Computed properties of Ga7P3Sb4 (R3m)

The starting structure is that of GaSb (F-43m), with 3/7 of the Sb replaced by P in one ordered arrangement.

PBEsol: plane-wave DFT (VASP), gave the structure
PET-OMat-S: machine-learned potential, relaxed for itself

Computing times, on virtual CPUs of a shared server
Method | k-points | One run
PBEsol (VASP) | 7×7×7 | 3.1 min on 8 CPUs
PET-OMat-S | n/a | under 1 s on 1 CPU
One run is the wall time to compute the 14-atom cell from scratch, at fixed geometry with those k-points, plus any analysis of its bands, orbitals and charges, which differs between methods.

The formation energy's elemental references include orthorhombic P.

The crystal is trigonal (R3m). Its primitive cell in fractional coordinates:
a, b, c = 4.122, 4.122, 23.712 Å; α, β, γ = 90°, 94.99°, 120°
P 0.2075 0.6037 0.8112
P 0.788 0.894 0.682
P 0.9333 0.4666 0.3999
Ga 0.9956 0.9978 0.9934
Ga 0.5595 0.2798 0.8393
Ga 0.1405 0.5702 0.7107
Ga 0.7216 0.8608 0.5824
Ga 0.2858 0.1429 0.4286
Ga 0.867 0.4335 0.3004
Ga 0.4313 0.7157 0.147
Sb 0.6345 0.3172 0.9517
Sb 0.3604 0.1802 0.5406
Sb 0.5053 0.7527 0.258
Sb 0.0699 0.0349 0.1048

Formation energy (eV/atom): PBEsol gives −0.164, PET-OMat-S gives −0.185
Volume per atom (Å³): PBEsol gives 24.80, PET-OMat-S gives 25.98
Bulk modulus (GPa): PET-OMat-S gives 53

It has no band gap in PBEsol.

At 0 K, PET-OMat-S finds no imaginary vibration in a supercell of 56 atoms.